Relaxed structures: Ti3Mo3Al2C4

Biaxial strain was applied to Ti3Mo3Al2C4 in the (10-10) plane. Positive strain is tensile. The atoms and the rest of the lattice relaxed, so that the only stress is the imposed one.

Ti3Mo3Al2C4 (P3m1), -2% biaxial strain in the (10-10) plane, relaxed in PBE (VASP):
{"group": "Cm", "cell": {"a": 5.335, "b": 2.978, "c": 18.321, "beta": 90.09}, "sites": [["Al", "2a", 0.0089, 0, 0.7474], ["Al", "2a", 0.4903, 0.5, 0.2516], ["C", "2a", 0.1673, 0.5, 0.5692], ["C", "2a", 0.1711, 0.5, 0.9278], ["C", "2a", 0.3315, 0, 0.0698], ["C", "2a", 0.3317, 0, 0.431], ["Mo", "2a", 0.0061, 0, 0.996], ["Mo", "2a", 0.1576, 0.5, 0.1348], ["Mo", "2a", 0.336, 0, 0.632], ["Ti", "2a", 0.1629, 0.5, 0.3712], ["Ti", "2a", 0.3376, 0, 0.8673], ["Ti", "2a", 0.499, 0.5, 0.5019]]}

Ti3Mo3Al2C4 (P3m1), -1% biaxial strain in the (10-10) plane, relaxed in PBE (VASP):
{"group": "Cm", "cell": {"a": 5.297, "b": 3.009, "c": 18.507, "beta": 90.03}, "sites": [["Al", "2a", 0.0041, 0, 0.7472], ["Al", "2a", 0.4955, 0.5, 0.2514], ["C", "2a", 0.167, 0.5, 0.5689], ["C", "2a", 0.1686, 0.5, 0.9282], ["C", "2a", 0.3324, 0, 0.0697], ["C", "2a", 0.3327, 0, 0.4312], ["Mo", "2a", 0.0027, 0, 0.9962], ["Mo", "2a", 0.1626, 0.5, 0.1342], ["Mo", "2a", 0.3346, 0, 0.6314], ["Ti", "2a", 0.165, 0.5, 0.3717], ["Ti", "2a", 0.3353, 0, 0.8681], ["Ti", "2a", 0.4996, 0.5, 0.5018]]}

Ti3Mo3Al2C4 (P3m1), +1% biaxial strain in the (10-10) plane, relaxed in PBE (VASP):
{"group": "Cm", "cell": {"a": 5.233, "b": 3.069, "c": 18.881, "beta": 90.02}, "sites": [["Al", "2a", 0.0038, 0, 0.7493], ["Al", "2a", 0.4964, 0.5, 0.2534], ["C", "2a", 0.1651, 0.5, 0.0709], ["C", "2a", 0.1664, 0.5, 0.4315], ["C", "2a", 0.3338, 0, 0.5683], ["C", "2a", 0.3343, 0, 0.9307], ["Mo", "2a", 0.1699, 0.5, 0.867], ["Mo", "2a", 0.3321, 0, 0.3698], ["Mo", "2a", 0.4984, 0.5, 0.0036], ["Ti", "2a", 0.0003, 0, 0.4981], ["Ti", "2a", 0.168, 0.5, 0.6271], ["Ti", "2a", 0.3316, 0, 0.1304]]}

Ti3Mo3Al2C4 (P3m1), +2% biaxial strain in the (10-10) plane, relaxed in PBE (VASP):
{"group": "Cm", "cell": {"a": 5.205, "b": 3.1, "c": 19.068, "beta": 90.03}, "sites": [["Al", "2a", 0.0071, 0, 0.7497], ["Al", "2a", 0.4932, 0.5, 0.2538], ["C", "2a", 0.1637, 0.5, 0.0704], ["C", "2a", 0.166, 0.5, 0.4316], ["C", "2a", 0.3341, 0, 0.5681], ["C", "2a", 0.3351, 0, 0.9309], ["Mo", "2a", 0.1727, 0.5, 0.8676], ["Mo", "2a", 0.331, 0, 0.3704], ["Mo", "2a", 0.4974, 0.5, 0.0035], ["Ti", "2a", 0.0005, 0, 0.498], ["Ti", "2a", 0.1692, 0.5, 0.6265], ["Ti", "2a", 0.3299, 0, 0.1295]]}

Ti3Mo3Al2C4 (P3m1), +2% biaxial strain in the (10-10) plane, other dimensions held, relaxed in PBE (VASP):
{"group": "Cm", "cell": {"a": 5.264, "b": 3.1, "c": 19.068, "beta": 90.0}, "sites": [["Al", "2a", 0.004, 0, 0.254], ["Al", "2a", 0.4959, 0.5, 0.7499], ["C", "2a", 0.1656, 0.5, 0.9309], ["C", "2a", 0.1663, 0.5, 0.5681], ["C", "2a", 0.3336, 0, 0.4316], ["C", "2a", 0.3352, 0, 0.0701], ["Mo", "2a", 0.002, 0, 0.0035], ["Mo", "2a", 0.1679, 0.5, 0.3707], ["Mo", "2a", 0.3293, 0, 0.8681], ["Ti", "2a", 0.1687, 0.5, 0.1292], ["Ti", "2a", 0.332, 0, 0.6261], ["Ti", "2a", 0.4996, 0.5, 0.4979]]}
